Computed properties of PtPdSi2 (Fm-3m)

PtPdSi2 was modelled from PtPdNi2 (Fm-3m) by replacing Ni by Si.

How was it computed?
VASP relaxed the cell in r2SCAN, with PBE PAW potentials (Si, Pd, Pt), a 450 eV cutoff, Gaussian smearing of 0.1 eV. A copy was also relaxed with PBEsol (GPAW), the machine-learned potential PET-OMat-S and SCAN (GPAW).

Computing times, on virtual CPUs of a shared Intel Xeon server
Method | k-points | One run
r2SCAN (VASP) | 11×11×11 | not given
PBEsol (GPAW) | 11×11×11 | 65 s on 2 CPUs
mBEEF (VASP) | 11×11×11 | not given
SCAN (GPAW) | 11×11×11 | 1.9 min on 4 CPUs
RPA@PBEsol (VASP) | n/a | not given
PET-OMat-S | n/a | under 1 s on 1 CPU
PBEsol+DMFT (w2dynamics) | 18×18×18 | not given
One run is the wall time to compute the 4-atom cell from scratch, at fixed geometry with those k-points, plus any analysis of its bands, orbitals and charges, which differs between methods. The RPA's time for a cell covers about twenty starts of its program, on the primitive cell and several k-meshes, which count as one run. DMFT's k-points and times are for primitive cells, which can have fewer atoms, and one run covers its bands and all the iterations of its loop.

A machine-learned potential finds that this structure, once disturbed, distorts and gains at least 188 meV per atom. Optical values are for the mean permittivity over polarisations, from direct transitions, broadened by 0.1 eV or more, and lack excitons, local fields and phonons. They have a k-mesh of their own (20×20×20), which can leave them a few per cent off. Free electrons have Gaussian fillings of 0.2 eV here, and an assumed damping of 0.1 eV. In tests on known metals, the reflectance of orange or red light was typically 5 points off, but up to 30 in coloured ones such as copper and gold. In tests on known crystals, the index and extinction at 193 nm were typically 0.1 off, and at times 0.6. The density of states is a broadened average over interpolated bands, and can be 20% or more from the value at the Fermi level itself.

Where are the atoms?
The crystal is cubic (Fm-3m). Its primitive cell in POSCAR format:
PtPdSi2
1.0
0 3.0423 3.0423
3.0423 0 3.0423
3.0423 3.0423 0
Si Pd Pt
2 1 1
Direct
0.25 0.25 0.25
0.75 0.75 0.75
0 0 0
0.5 0.5 0.5

What does the calculation predict?
Property | Method and value
Formation energy (eV/atom) | r2SCAN gives −0.194, PBEsol gives −0.340, PET-OMat-S gives −0.268, SCAN gives −0.308
Volume per atom (Å³) | r2SCAN gives 14.08, PBEsol gives 14.02, PET-OMat-S gives 14.35, SCAN gives 13.75
Reflectance at 589 nm (%) | r2SCAN gives 65.6, PBEsol gives 68.4
Refractive index at 589 nm | r2SCAN gives 1.81, PBEsol gives 1.72
Extinction coefficient at 193 nm | r2SCAN gives 2.36, PBEsol gives 2.54
Bulk modulus (GPa) | PET-OMat-S gives 170
Density of states at E_F (states/eV per atom) | r2SCAN gives 0.28, PBEsol gives 0.31, SCAN gives 0.26
Highest phonon at Γ (cm⁻¹) | PET-OMat-S gives 213

It has no band gap in r2SCAN. Dynamical mean-field theory (PBEsol+DMFT in w2dynamics; U = 5.1 eV and J = 0.7 eV on Pd d) describes the paramagnet at 600 K. Such results depend on U and J. The paramagnet is a Fermi liquid. It has a mass enhancement of 1.0 and no large unscreened d moment.

What is known of its stability?
At 0 K, PBEsol in the program VASP finds no imaginary vibration at the zone centre. The RPA's numerical error is about 5 meV per atom in a crystal with a clear gap and 15 in one without (40 in a magnetic metal), or at times three times that, so it doesn't resolve smaller differences. In RPA@PBEsol (VASP), at the r2SCAN geometry and so with some strain energy, this crystal's formation energy from the elements is −0.232 eV/atom.